Relaxed structures: BaS2

Films of BaS2 with (001) faces were cut to different thicknesses. Each has the bulk's composition, and bare surfaces. The in-plane lattice was held at the bulk's, and all atoms relaxed.

BaS2 (Cmcm), relaxed in PBEsol (GPAW):
{"group": "Cmcm", "cell": {"a": 5.283, "b": 11.534, "c": 5.98}, "sites": [["Ba", "4c", 0, 0.1363, 0.25], ["S", "8g", 0.2013, 0.1227, 0.75]]}

The (001) surface of BaS2 (Cmcm), 6.0 Å film, relaxed in PBEsol (GPAW):
6
Lattice="5.2827 0 0 -2.6414 5.7667 0 0 0 15.9987" pbc="T T F"
S 1.062 1.428 6.469
S 4.22 1.428 6.469
Ba 2.641 4.203 6.679
Ba 0 1.563 9.319
S -1.579 4.339 9.529
S 1.579 4.339 9.529

The (001) surface of BaS2 (Cmcm), 9.0 Å film, relaxed in PBEsol (GPAW):
9
Lattice="5.2827 0 0 -2.6414 5.7667 0 0 0 18.9973" pbc="T T F"
S 1.064 1.416 6.512
S 4.219 1.416 6.512
Ba 2.641 4.196 6.609
Ba 0 1.57 9.499
S -1.578 4.348 9.499
S 1.578 4.348 9.499
Ba 2.641 4.196 12.389
S 1.064 1.416 12.486
S 4.219 1.416 12.486

The (001) surface of BaS2 (Cmcm), 12.0 Å film, relaxed in PBEsol (GPAW):
12
Lattice="5.2827 0 0 -2.6414 5.7667 0 0 0 21.996" pbc="T T F"
S 1.063 1.428 6.493
S 4.219 1.428 6.493
Ba 2.641 4.207 6.64
Ba 0 1.575 9.433
S -1.578 4.353 9.521
S 1.578 4.353 9.521
S 1.063 1.414 12.475
S 4.219 1.414 12.475
Ba 2.641 4.191 12.563
Ba 0 1.56 15.356
S -1.578 4.339 15.503
S 1.578 4.339 15.503

The (001) surface of BaS2 (Cmcm), 15.0 Å film, relaxed in PBEsol (GPAW):
15
Lattice="5.2827 0 0 -2.6414 5.7667 0 0 0 24.9947" pbc="T T F"
S 1.063 1.422 6.508
S 4.219 1.422 6.508
Ba 2.641 4.201 6.628
Ba 0 1.569 9.462
S -1.578 4.348 9.509
S 1.578 4.348 9.509
S 1.064 1.409 12.497
S 4.219 1.409 12.497
Ba 2.641 4.188 12.497
Ba 0 1.569 15.532
S -1.578 4.348 15.486
S 1.578 4.348 15.486
Ba 2.641 4.201 18.366
S 1.063 1.422 18.487
S 4.219 1.422 18.487
